Relaxed structures from a DFT study of interstitial H in BN (F-43m)

They can include metastable forms and reference structures, such as a clean host or a free molecule. Learned potentials proposed many of the starting structures, and made any amorphous part.

A periodic cell (B64HN64, charge -1), relaxed in r2SCAN:
129
Lattice="-7.2194 0 7.2194 0 7.2194 7.2194 -7.2194 7.2194 0" pbc="T T T"
B -3.612 3.613 0.016
B -5.412 5.412 0.016
B -9.026 7.218 1.807
B -7.218 9.026 1.808
N -2.707 2.708 2.706
N -4.512 4.512 2.707
N -6.317 6.317 2.707
N -8.122 8.123 2.707
B -3.61 0.016 3.613
B -7.22 3.61 3.609
B -3.609 3.61 3.611
B -0.016 3.612 3.613
B -9.008 5.414 3.614
B -5.415 5.416 3.61
B -7.22 7.221 3.614
B -9.023 9.024 3.614
B -5.413 9.008 3.614
N -4.512 2.708 4.512
N -6.316 4.513 4.512
N -2.708 4.513 4.512
N -8.116 6.323 4.513
N -4.512 6.317 4.512
N -9.921 8.128 4.513
N -6.322 8.116 4.513
N -8.128 9.923 4.512
B -5.411 0.014 5.413
B -9.01 3.614 5.413
B -5.415 3.61 5.416
B -7.22 5.417 5.417
B -3.609 5.415 5.417
B -0.014 5.412 5.412
B -9.026 7.218 5.422
B -5.416 7.221 5.417
B -10.827 9.024 5.417
B -7.216 9.029 5.422
B -3.613 9.01 5.413
B -9.023 10.828 5.417
N -6.316 2.708 6.316
N -8.116 4.514 6.322
N -4.513 4.513 6.316
N -9.923 6.321 6.32
N -6.317 6.318 6.317
N -2.707 6.318 6.316
N -11.731 8.128 6.321
N -8.121 8.122 6.318
N -4.513 8.117 6.322
N -9.926 9.927 6.317
N -6.32 9.925 6.32
N -8.127 11.732 6.321
B -9.026 1.808 7.217
B -7.22 3.614 7.221
B -9.027 5.421 7.218
B -5.416 5.417 7.221
B -14.436 7.218 7.218
B -10.823 7.218 7.218
B -7.221 7.222 7.223
B -3.613 7.221 7.221
B -12.63 9.024 7.221
B -9.022 9.024 7.223
B -5.421 9.029 7.217
B -10.827 10.829 7.222
B -7.216 10.824 7.217
B -9.023 12.631 7.221
N -8.122 2.708 8.121
N -9.922 4.514 8.127
N -6.322 4.513 8.115
N -11.73 6.323 8.126
N -8.121 6.319 8.122
N -4.513 6.323 8.116
N -13.536 8.122 8.121
N -9.926 8.123 8.122
N -6.318 8.123 8.122
N -2.707 8.123 8.12
N -11.731 9.922 8.116
N -8.122 9.927 8.122
N -4.513 9.923 8.127
N -9.922 11.731 8.116
N -6.321 11.731 8.126
N -8.121 13.537 8.121
B -9.023 3.614 9.024
B -5.412 3.613 9.009
B -10.827 5.417 9.025
B -7.215 5.421 9.029
B -3.612 5.413 9.01
B -12.63 7.22 9.025
B -9.023 7.222 9.024
B -5.42 7.216 9.029
B -10.823 9.03 9.03
B -7.221 9.023 9.024
B -3.613 9.024 9.025
B -9.029 10.824 9.03
B -5.416 10.828 9.024
B -7.22 12.631 9.024
N -8.127 4.514 9.921
N -9.926 6.318 9.927
N -6.318 6.319 9.924
N -11.73 8.117 9.921
N -8.122 8.122 9.927
N -4.513 8.127 9.922
N -13.536 9.927 9.926
N -9.925 9.927 9.924
N -6.317 9.927 9.926
N -11.733 11.733 9.857
N -8.116 11.732 9.922
N -9.926 13.537 9.927
B -9.023 5.417 10.829
B -10.828 7.221 10.828
B -7.215 7.215 10.825
B -9.029 9.031 10.825
B -5.416 9.024 10.828
B -10.879 10.879 10.879
B -12.59 12.59 10.873
N -8.127 6.323 11.73
N -9.923 8.117 11.729
N -6.321 8.127 11.731
N -11.735 9.857 11.732
N -8.117 9.924 11.73
N -13.604 11.729 11.73
H -11.733 11.726 11.728
N -9.86 11.737 11.734
N -11.727 13.602 11.732
B -9.024 7.221 12.631
B -7.22 9.025 12.631
B -12.589 10.874 12.589
B -10.864 12.6 12.599
N -8.121 8.122 13.535
N -9.928 9.929 13.535
N -13.535 13.536 13.535
N -11.729 11.734 13.6

A periodic cell (B64HN64, charge +1), relaxed in r2SCAN:
129
Lattice="-7.2194 0 7.2194 0 7.2194 7.2194 -7.2194 7.2194 0" pbc="T T T"
B -1.814 1.803 0.014
B -3.608 3.611 0.006
B -5.417 5.406 0.014
B -1.813 0.014 1.803
B -3.615 1.807 1.808
B -5.413 3.605 1.808
B -1.808 3.61 1.806
B -7.206 5.406 1.802
B -3.611 5.412 1.806
N -2.709 2.705 2.704
N -4.515 4.511 2.704
N -6.315 6.327 2.7
N -8.112 8.126 2.701
B -3.608 0.006 3.612
B -5.413 1.807 3.606
B -1.808 1.805 3.61
B -7.214 3.611 3.612
B -3.614 3.606 3.606
B -0.002 3.617 3.618
B -9.018 5.421 3.613
B -5.415 5.412 3.61
B -1.817 5.403 3.594
B -7.216 7.223 3.614
B -3.604 7.218 3.617
B -5.403 9.036 3.632
N -4.516 2.705 4.51
N -6.316 4.513 4.511
N -2.715 4.505 4.504
N -8.118 6.321 4.512
N -4.516 6.316 4.508
N -9.927 8.123 4.512
N -6.314 8.126 4.514
N -8.124 9.924 4.509
B -5.418 0.014 5.407
B -7.206 1.802 5.407
B -3.611 1.805 5.413
B -9.018 3.613 5.421
B -5.415 3.609 5.413
B -1.818 3.593 5.404
B -10.826 5.421 5.421
B -7.217 5.417 5.417
B -3.627 5.403 5.404
B -0.023 5.367 5.368
B -9.023 7.222 5.417
B -5.416 7.219 5.416
B -1.853 7.197 5.368
B -7.22 9.024 5.416
B -3.608 9.028 5.423
B -5.411 10.831 5.424
N -6.314 2.702 6.327
N -8.118 4.513 6.321
N -4.516 4.51 6.314
N -9.926 6.321 6.32
N -6.316 6.318 6.317
N -2.725 6.305 6.303
N -11.738 8.126 6.327
N -8.121 8.123 6.317
N -4.512 8.122 6.317
N -9.93 9.923 6.315
N -6.317 9.927 6.317
N -8.135 11.714 6.303
B -0.292 6.922 6.926
B -7.216 3.614 7.224
B -3.602 3.618 7.218
B -9.023 5.417 7.223
B -5.416 5.416 7.22
B -1.852 5.368 7.199
B -10.826 7.223 7.224
B -7.219 7.22 7.221
B -3.62 7.218 7.219
B -9.023 9.024 7.22
B -5.415 9.024 7.222
B -12.574 9.086 7.235
B -7.221 10.819 7.218
H -13.955 7.744 7.685
N -8.112 2.702 8.124
N -9.927 4.513 8.122
N -6.314 4.515 8.125
N -11.738 6.327 8.124
N -8.121 6.318 8.122
N -4.512 6.318 8.121
N -9.925 8.126 8.125
N -6.317 8.122 8.121
N -2.71 8.121 8.119
N -8.121 9.928 8.121
N -4.513 9.927 8.121
N -11.697 9.962 8.132
N -9.928 11.73 8.122
N -6.319 11.729 8.119
N -8.143 13.515 8.097
N -13.379 8.283 8.281
B -5.403 3.633 9.037
B -7.22 5.416 9.024
B -3.608 5.424 9.028
B -9.024 7.219 9.024
B -5.415 7.221 9.024
B -10.807 9.037 9.037
B -7.218 9.024 9.024
B -9.016 10.831 9.028
B -12.579 7.231 9.08
B -14.426 9.083 9.084
N -8.124 4.51 9.923
N -9.93 6.316 9.922
N -6.317 6.318 9.927
N -8.121 8.122 9.927
N -4.513 8.122 9.926
N -9.914 9.936 9.935
N -6.317 9.927 9.926
N -11.723 11.745 9.935
N -8.115 11.739 9.924
N -9.919 13.544 9.924
N -11.7 8.133 9.957
N -13.525 9.961 9.959
B -5.411 5.423 10.831
B -7.221 7.218 10.82
B -9.016 9.028 10.832
B -10.82 10.838 10.839
N -8.135 6.304 11.713
N -9.929 8.123 11.728
N -6.319 8.12 11.728
N -11.723 9.935 11.744
N -8.115 9.925 11.738
N -13.535 11.73 11.729
N -9.921 11.738 11.737
N -11.734 13.544 11.738
N -8.143 8.097 13.515
N -9.919 9.925 13.543
N -11.734 11.739 13.543
N -13.56 13.515 13.514

A periodic cell (B140HN140, charge +1), relaxed in r2SCAN:
281
Lattice="0 -10.829 -7.2194 10.829 7.2194 0 7.2194 0 10.829" pbc="T T T"
N 2.739 -8.086 -6.31
N 9.914 -4.536 -6.33
N 0.994 -9.786 -6.224
B 3.624 -9.015 -5.41
B 1.816 -7.195 -5.403
B 5.418 -7.214 -5.414
B 7.219 -5.411 -5.414
B 9.017 -3.598 -5.414
B 10.834 -1.734 -5.34
N 2.709 -9.922 -4.51
N 0.91 -8.086 -4.478
N 4.517 -8.118 -4.508
N 2.713 -6.305 -4.506
N 6.321 -6.312 -4.513
N 4.514 -4.506 -4.509
N 8.128 -4.505 -4.516
N 6.317 -2.704 -4.51
N 9.934 -2.697 -4.512
B 1.811 -9.016 -3.595
B 3.615 -7.214 -3.605
B 7.222 -7.217 -3.61
B 1.806 -5.408 -3.603
B 5.417 -5.411 -3.608
B 9.026 -5.412 -3.611
B 3.61 -3.606 -3.606
B 7.218 -3.605 -3.607
B 10.829 -3.606 -3.607
B 5.413 -1.801 -3.607
B 9.018 -1.798 -3.601
B 10.827 0.02 -3.589
N 2.713 -8.119 -2.702
N 6.32 -8.12 -2.707
N 4.516 -6.314 -2.704
N 8.125 -6.313 -2.71
N 2.707 -4.508 -2.703
N 6.319 -4.509 -2.706
N 9.929 -4.509 -2.711
N 4.51 -2.703 -2.704
N 8.121 -2.704 -2.705
N 11.732 -2.705 -2.708
N 6.314 -0.899 -2.706
N 9.924 -0.898 -2.702
N 8.118 0.904 -2.708
N 11.732 0.911 -2.697
B 3.613 -9.024 -1.802
B 5.419 -7.218 -1.803
B 3.612 -5.413 -1.802
B 7.222 -5.412 -1.805
B 10.829 -5.413 -1.807
B 1.806 -3.613 -1.802
B 5.415 -3.607 -1.803
B 9.025 -3.607 -1.804
B 12.632 -3.609 -1.805
B 3.609 -1.802 -1.802
B 7.216 -1.802 -1.802
B 10.828 -1.802 -1.801
B 5.413 0.001 -1.803
B 9.019 0.002 -1.801
B 12.637 0.003 -1.798
B 7.214 1.803 -1.807
B 10.826 1.806 -1.8
N 4.517 -8.123 -0.899
N 8.124 -8.121 -0.903
N 2.71 -6.317 -0.898
N 6.32 -6.316 -0.901
N 9.928 -6.315 -0.905
N 4.514 -4.512 -0.9
N 8.123 -4.51 -0.903
N 11.73 -4.512 -0.906
N 2.706 -2.707 -0.898
N 6.316 -2.706 -0.901
N 9.926 -2.705 -0.903
N 13.535 -2.708 -0.904
N 0.892 -0.927 -0.917
N 4.508 -0.9 -0.899
N 8.119 -0.901 -0.9
N 11.732 -0.901 -0.901
N 6.313 0.903 -0.903
N 9.924 0.902 -0.901
N 8.116 2.703 -0.905
N 11.731 2.706 -0.9
N 9.916 4.497 -0.913
B 5.417 -9.026 -0.003
B 3.613 -7.22 0.003
B 7.224 -7.217 -0.002
B 5.417 -5.415 0.003
B 9.026 -5.411 -0.003
B 12.63 -5.416 -0.006
B 3.613 -3.613 0.004
B 7.22 -3.608 0.001
B 10.828 -3.608 -0.002
B 14.43 -3.615 -0.009
B 1.808 -1.824 0.008
B 5.415 -1.804 0.002
B 9.023 -1.804 0.001
B 12.633 -1.805 0
B 3.612 0.004 0.001
B 7.217 0 0.001
B 10.828 0 0.002
B 5.416 1.807 -0.001
B 9.021 1.801 0
B 12.636 1.802 0.004
B 7.212 3.603 -0.004
B 10.826 3.597 -0.001
B 8.986 5.373 -0.018
N 6.322 -8.127 0.908
N 4.517 -6.321 0.906
N 8.123 -6.315 0.902
N 11.73 -6.316 0.899
N 2.709 -4.514 0.905
N 6.318 -4.512 0.904
N 9.927 -4.509 0.9
N 13.53 -4.515 0.897
N 4.511 -2.706 0.904
N 8.121 -2.706 0.903
N 11.731 -2.707 0.901
N 15.335 -2.712 0.896
N 2.698 -0.899 0.899
N 6.316 -0.902 0.904
N 9.926 -0.902 0.902
N 13.539 -0.905 0.904
N 4.512 0.905 0.903
N 8.12 0.902 0.903
N 11.732 0.902 0.904
N 6.315 2.709 0.902
N 9.925 2.705 0.901
N 8.115 4.505 0.9
N 11.73 4.506 0.901
B 7.233 -9.024 1.788
B 5.419 -7.219 1.809
B 9.03 -7.21 1.798
B 3.613 -5.418 1.807
B 7.222 -5.412 1.805
B 10.83 -5.409 1.8
B 5.415 -3.61 1.807
B 9.025 -3.607 1.804
B 12.631 -3.609 1.802
B 16.204 -3.636 1.765
B 3.612 -1.808 1.807
B 7.22 -1.805 1.805
B 10.829 -1.804 1.804
B 14.435 -1.807 1.806
B 1.822 -0.016 1.822
B 5.416 0.001 1.805
B 9.024 0 1.805
B 12.634 -0.002 1.806
B 7.219 1.804 1.805
B 10.829 1.801 1.806
B 9.025 3.604 1.805
B 12.636 3.601 1.808
B 10.836 5.395 1.807
N 6.304 -9.956 2.694
N 8.129 -8.119 2.712
N 6.321 -6.318 2.71
N 9.929 -6.31 2.705
N 4.513 -4.514 2.708
N 8.123 -4.511 2.707
N 11.732 -4.509 2.705
N 15.329 -4.524 2.697
N 6.316 -2.707 2.707
N 9.927 -2.706 2.707
N 13.536 -2.708 2.707
N 4.511 -0.901 2.706
N 8.121 -0.902 2.707
N 11.732 -0.902 2.708
N 15.348 -0.909 2.711
N 6.317 0.903 2.708
N 9.926 0.903 2.708
N 13.538 0.899 2.708
N 8.122 2.709 2.705
N 11.732 2.705 2.708
N 9.928 4.513 2.704
N 13.535 4.511 2.705
N 11.728 6.32 2.697
B 9.095 -8.956 3.614
B 7.224 -7.209 3.614
B 10.847 -7.198 3.607
B 5.415 -5.414 3.61
B 9.027 -5.408 3.609
B 12.635 -5.409 3.607
B 7.22 -3.609 3.609
B 10.829 -3.606 3.609
B 14.43 -3.612 3.607
B 5.414 -1.806 3.609
B 9.025 -1.804 3.609
B 12.631 -1.803 3.61
B 16.226 -1.804 3.623
B 3.614 -0.001 3.613
B 7.22 0 3.609
B 10.829 0 3.61
B 14.437 0 3.612
B 5.419 1.806 3.612
B 9.025 1.805 3.609
B 12.635 1.802 3.611
B 10.831 3.606 3.61
B 14.439 3.607 3.609
B 12.635 5.411 3.61
H 7.479 -9.84 3.899
N 8.124 -6.312 4.516
N 11.74 -6.306 4.512
N 6.317 -4.513 4.511
N 9.928 -4.509 4.513
N 13.538 -4.509 4.512
N 4.511 -2.71 4.51
N 8.121 -2.707 4.511
N 11.731 -2.705 4.513
N 15.34 -2.708 4.512
N 6.316 -0.903 4.51
N 9.927 -0.902 4.512
N 13.536 -0.903 4.513
N 17.151 -0.901 4.52
N 4.513 0.903 4.512
N 8.123 0.903 4.511
N 11.731 0.902 4.513
N 15.34 0.902 4.512
N 9.927 2.708 4.511
N 13.536 2.706 4.51
N 11.731 4.513 4.508
N 13.533 6.318 4.508
B 7.218 -5.41 5.416
B 10.835 -5.405 5.416
B 5.412 -3.613 5.411
B 9.024 -3.607 5.414
B 12.633 -3.604 5.416
B 7.218 -1.806 5.41
B 10.828 -1.803 5.415
B 14.433 -1.8 5.419
B 5.414 -0.002 5.411
B 9.025 0 5.411
B 12.632 0.001 5.415
B 16.236 0.009 5.42
B 7.222 1.806 5.412
B 10.83 1.806 5.413
B 14.435 1.805 5.413
B 9.026 3.612 5.412
B 12.633 3.609 5.411
B 14.435 5.411 5.408
N 8.121 -4.511 6.318
N 6.314 -2.711 6.311
N 9.925 -2.705 6.32
N 8.12 -0.903 6.316
N 11.729 -0.901 6.318
N 15.339 -0.9 6.319
N 6.317 0.901 6.316
N 9.926 0.903 6.316
N 13.534 0.903 6.317
N 17.143 0.907 6.32
N 11.73 2.709 6.314
N 15.337 2.706 6.314
N 13.533 4.512 6.312
N 15.336 6.314 6.31
B 7.215 -3.616 7.212
B 9.024 -1.803 7.217
B 7.217 -0.004 7.209
B 10.829 0.003 7.218
B 14.435 0.003 7.222
B 9.029 1.808 7.213
B 12.632 1.806 7.216
B 16.238 1.806 7.218
B 10.83 3.612 7.215
B 14.433 3.607 7.213
B 16.233 5.404 7.203
N 8.12 -2.715 8.115
N 6.307 -0.915 8.109
N 9.922 -0.897 8.128
N 8.121 0.901 8.12
N 11.73 0.904 8.121
N 9.927 2.71 8.12
N 13.533 2.706 8.117
N 17.142 2.704 8.119
N 15.334 4.507 8.115
B 7.202 -1.846 8.985
B 9.026 0.012 9.016
B 10.835 1.811 9.018
B 12.633 3.61 9.018
B 16.232 3.596 9.014
B 14.424 5.405 9.012
N 9.925 0.912 9.934
N 11.734 2.711 9.924
N 13.532 4.51 9.923
B 17.861 6.967 10.638

A periodic cell (B140HN140, charge -1), relaxed in r2SCAN:
281
Lattice="0 -10.829 -7.2194 10.829 7.2194 0 7.2194 0 10.829" pbc="T T T"
N 0.932 -9.846 -6.287
N 2.718 -8.11 -6.316
N 9.846 -4.541 -6.287
B 3.611 -9.022 -5.411
B 1.808 -7.217 -5.413
B 5.415 -7.219 -5.413
B 7.218 -5.416 -5.412
B 9.007 -3.613 -5.419
B 10.832 -1.787 -5.42
N 2.721 -9.921 -4.497
N 0.903 -8.11 -4.502
N 4.515 -8.119 -4.509
N 2.71 -6.313 -4.512
N 6.314 -6.318 -4.51
N 4.514 -4.511 -4.513
N 8.11 -4.513 -4.502
N 6.317 -2.707 -4.514
N 9.927 -2.707 -4.514
B 1.808 -9.021 -3.608
B 3.61 -7.218 -3.61
B 7.218 -7.22 -3.607
B 1.806 -5.414 -3.611
B 5.414 -5.415 -3.609
B 9.021 -5.418 -3.608
B 3.612 -3.611 -3.611
B 7.218 -3.611 -3.608
B 10.829 -3.61 -3.601
B 5.418 -1.806 -3.613
B 9.027 -1.807 -3.616
B 10.831 0.003 -3.609
N 2.708 -8.117 -2.704
N 6.317 -8.122 -2.706
N 4.512 -6.317 -2.708
N 8.118 -6.319 -2.703
N 2.71 -4.515 -2.711
N 6.314 -4.511 -2.706
N 9.92 -4.513 -2.701
N 4.517 -2.709 -2.712
N 8.121 -2.707 -2.707
N 11.73 -2.7 -2.703
N 6.319 -0.903 -2.71
N 9.926 -0.901 -2.707
N 8.121 0.903 -2.708
N 11.731 0.905 -2.706
B 3.61 -9.022 -1.804
B 5.414 -7.218 -1.804
B 3.61 -5.414 -1.806
B 7.217 -5.415 -1.805
B 10.827 -5.415 -1.804
B 1.809 -3.611 -1.807
B 5.414 -3.611 -1.805
B 9.022 -3.611 -1.805
B 12.633 -3.607 -1.806
B 3.612 -1.809 -1.808
B 7.22 -1.805 -1.807
B 10.829 -1.802 -1.805
B 5.415 -0.002 -1.807
B 9.024 0 -1.807
B 12.634 0.003 -1.805
B 7.22 1.805 -1.805
B 10.829 1.807 -1.807
N 0.933 -0.933 -0.983
N 4.51 -8.118 -0.905
N 8.121 -8.121 -0.903
N 2.706 -6.315 -0.903
N 6.317 -6.314 -0.905
N 9.925 -6.318 -0.901
N 4.515 -4.516 -0.903
N 8.12 -4.512 -0.901
N 11.73 -4.512 -0.902
N 2.722 -2.722 -0.908
N 6.318 -2.708 -0.903
N 9.925 -2.705 -0.902
N 13.532 -2.705 -0.905
N 4.518 -0.904 -0.908
N 8.121 -0.902 -0.903
N 11.729 -0.898 -0.901
N 6.318 0.902 -0.904
N 9.924 0.903 -0.903
N 8.121 2.706 -0.903
N 11.731 2.703 -0.907
N 9.927 4.513 -0.902
B 5.411 -9.021 0.002
B 3.608 -7.217 -0.001
B 7.216 -7.219 0
B 5.415 -5.415 -0.001
B 9.023 -5.415 0
B 12.634 -5.414 0
B 3.612 -3.612 -0.003
B 7.218 -3.61 0
B 10.828 -3.609 -0.002
B 14.438 -3.605 -0.001
B 1.802 -1.802 -0.002
B 5.414 -1.806 -0.001
B 9.023 -1.804 0
B 12.632 -1.802 -0.002
B 3.619 -0.001 0.001
B 7.217 -0.001 0
B 10.827 0.003 0
B 5.414 1.805 0.001
B 9.021 1.805 0.001
B 12.633 1.807 -0.001
B 7.217 3.608 0.002
B 10.829 3.601 0
B 9.007 5.419 0.003
B 11.023 7.026 0.194
N 6.313 -8.11 0.891
N 4.51 -6.314 0.9
N 8.122 -6.314 0.901
N 11.73 -6.317 0.902
N 2.711 -4.517 0.902
N 6.318 -4.513 0.903
N 9.926 -4.511 0.902
N 13.533 -4.511 0.9
N 4.519 -2.713 0.903
N 8.121 -2.707 0.903
N 11.73 -2.706 0.901
N 15.329 -2.703 0.891
N 2.756 -0.903 0.902
N 6.317 -0.904 0.903
N 9.925 -0.902 0.903
N 13.531 -0.898 0.899
N 4.518 0.907 0.904
N 8.119 0.9 0.903
N 11.729 0.904 0.902
N 6.315 2.705 0.903
N 9.92 2.702 0.904
N 8.11 4.502 0.904
N 11.73 4.464 0.902
H 11.709 6.34 0.88
B 7.198 -9.038 1.818
B 5.411 -7.22 1.801
B 9.019 -7.222 1.805
B 3.609 -5.414 1.803
B 7.219 -5.417 1.805
B 10.829 -5.415 1.805
B 5.415 -3.612 1.804
B 9.024 -3.61 1.805
B 12.635 -3.608 1.803
B 16.257 -3.587 1.818
B 3.62 -1.803 1.803
B 7.218 -1.805 1.806
B 10.829 -1.804 1.804
B 14.44 -1.8 1.8
B 1.801 0.002 1.802
B 5.414 0 1.807
B 9.023 0 1.805
B 12.633 0.003 1.804
B 7.217 1.804 1.806
B 10.826 1.805 1.806
B 9.021 3.608 1.809
B 12.631 3.599 1.803
B 10.826 5.418 1.802
N 6.283 -9.892 2.673
N 8.12 -8.115 2.703
N 6.315 -6.315 2.705
N 9.927 -6.316 2.706
N 4.512 -4.512 2.708
N 8.122 -4.512 2.707
N 11.731 -4.511 2.706
N 15.334 -4.509 2.703
N 6.318 -2.708 2.708
N 9.927 -2.707 2.707
N 13.534 -2.705 2.704
N 4.519 -0.902 2.713
N 8.122 -0.903 2.708
N 11.73 -0.901 2.707
N 15.329 -0.89 2.703
N 6.317 0.902 2.709
N 9.925 0.901 2.709
N 13.532 0.906 2.707
N 8.118 2.703 2.711
N 11.729 2.701 2.713
N 9.92 4.497 2.723
N 13.534 4.513 2.707
N 11.73 6.317 2.756
B 9.021 -9.008 3.613
B 7.218 -7.222 3.607
B 10.833 -7.217 3.611
B 5.414 -5.415 3.608
B 9.025 -5.416 3.609
B 12.637 -5.413 3.609
B 7.22 -3.611 3.61
B 10.831 -3.61 3.609
B 14.442 -3.607 3.606
B 5.415 -1.804 3.613
B 9.025 -1.806 3.61
B 12.636 -1.804 3.607
B 16.257 -1.818 3.587
B 3.613 0.003 3.614
B 7.219 -0.001 3.612
B 10.829 0 3.61
B 14.438 0.002 3.604
B 5.415 1.805 3.613
B 9.022 1.803 3.613
B 12.631 1.805 3.611
B 10.825 3.606 3.614
B 14.435 3.612 3.608
B 12.631 5.417 3.621
N 8.123 -6.316 4.511
N 11.735 -6.314 4.512
N 6.316 -4.511 4.511
N 9.928 -4.512 4.511
N 13.536 -4.512 4.512
N 4.512 -2.708 4.513
N 8.123 -2.708 4.512
N 11.732 -2.707 4.51
N 15.335 -2.703 4.509
N 6.319 -0.903 4.514
N 9.927 -0.903 4.512
N 13.534 -0.9 4.51
N 17.142 -0.895 4.509
N 4.516 0.904 4.517
N 8.121 0.901 4.514
N 11.731 0.901 4.514
N 15.339 0.906 4.511
N 9.925 2.702 4.518
N 13.535 2.707 4.513
N 11.73 4.507 4.52
N 13.54 6.318 4.519
B 7.22 -5.417 5.412
B 10.832 -5.414 5.414
B 5.415 -3.609 5.415
B 9.025 -3.612 5.413
B 12.637 -3.61 5.412
B 7.22 -1.805 5.417
B 10.831 -1.806 5.413
B 14.442 -1.805 5.407
B 5.415 0.002 5.418
B 9.024 -0.001 5.417
B 12.636 -0.001 5.413
B 16.244 -0.001 5.407
B 7.218 1.804 5.418
B 10.827 1.802 5.417
B 14.439 1.806 5.413
B 9.022 3.607 5.417
B 12.632 3.608 5.416
B 14.44 5.416 5.416
N 8.122 -4.515 6.313
N 6.317 -2.708 6.316
N 9.929 -2.71 6.313
N 8.124 -0.904 6.316
N 11.735 -0.903 6.313
N 15.341 -0.902 6.314
N 6.316 0.904 6.317
N 9.927 0.9 6.318
N 13.537 0.903 6.317
N 17.145 0.904 6.316
N 11.731 2.705 6.319
N 15.341 2.708 6.317
N 13.536 4.512 6.318
N 15.34 6.318 6.316
B 7.222 -3.613 7.217
B 9.027 -1.808 7.217
B 7.218 0.001 7.223
B 10.833 -0.004 7.217
B 14.441 -0.001 7.216
B 9.019 1.803 7.223
B 12.634 1.804 7.22
B 16.244 1.805 7.218
B 10.827 3.607 7.221
B 14.44 3.612 7.221
B 16.244 5.42 7.222
N 8.124 -2.718 8.11
N 6.314 -0.9 8.115
N 9.938 -0.905 8.11
N 8.12 0.905 8.116
N 11.733 0.902 8.121
N 9.926 2.707 8.122
N 13.537 2.707 8.122
N 17.145 2.707 8.12
N 15.341 4.513 8.121
B 7.223 -1.801 9.007
B 9.021 -0.005 9.007
B 10.825 1.801 9.027
B 12.634 3.61 9.025
B 16.246 3.615 9.027
B 14.441 5.42 9.023
N 9.926 0.901 9.927
N 11.733 2.708 9.926
N 13.536 4.513 9.926
